Relaxed structures: MnFeAl2

A uniaxial stress strained MnFeAl2 along [100]. Positive strain is tensile. The atoms and the rest of the lattice relaxed, so that the only stress is the imposed one.

MnFeAl2 (P4/mmm), -0.5% uniaxial strain along [100], spin-polarized, relaxed in PBEsol (GPAW):
{"group": "Pmmm", "cell": {"a": 2.846, "b": 2.861, "c": 5.946}, "sites": [["Al", "2q", 0, 0, 0.2322], ["Fe", "1f", 0.5, 0.5, 0], ["Mn", "1h", 0.5, 0.5, 0.5]]}

MnFeAl2 (P4/mmm), -1% uniaxial strain along [100], spin-polarized, relaxed in PBEsol (GPAW):
{"group": "Pmmm", "cell": {"a": 2.831, "b": 2.863, "c": 5.963}, "sites": [["Al", "2q", 0, 0, 0.2323], ["Fe", "1f", 0.5, 0.5, 0], ["Mn", "1h", 0.5, 0.5, 0.5]]}

MnFeAl2 (P4/mmm), -1.5% uniaxial strain along [100], spin-polarized, relaxed in PBEsol (GPAW):
{"group": "Pmmm", "cell": {"a": 2.817, "b": 2.864, "c": 5.979}, "sites": [["Al", "2q", 0, 0, 0.2324], ["Fe", "1f", 0.5, 0.5, 0], ["Mn", "1h", 0.5, 0.5, 0.5]]}

MnFeAl2 (P4/mmm), -1.5% uniaxial strain along [100], other dimensions held, spin-polarized, relaxed in PBEsol (GPAW):
{"group": "Pmmm", "cell": {"a": 2.817, "b": 2.86, "c": 5.93}, "sites": [["Al", "2q", 0, 0, 0.2328], ["Fe", "1f", 0.5, 0.5, 0], ["Mn", "1h", 0.5, 0.5, 0.5]]}
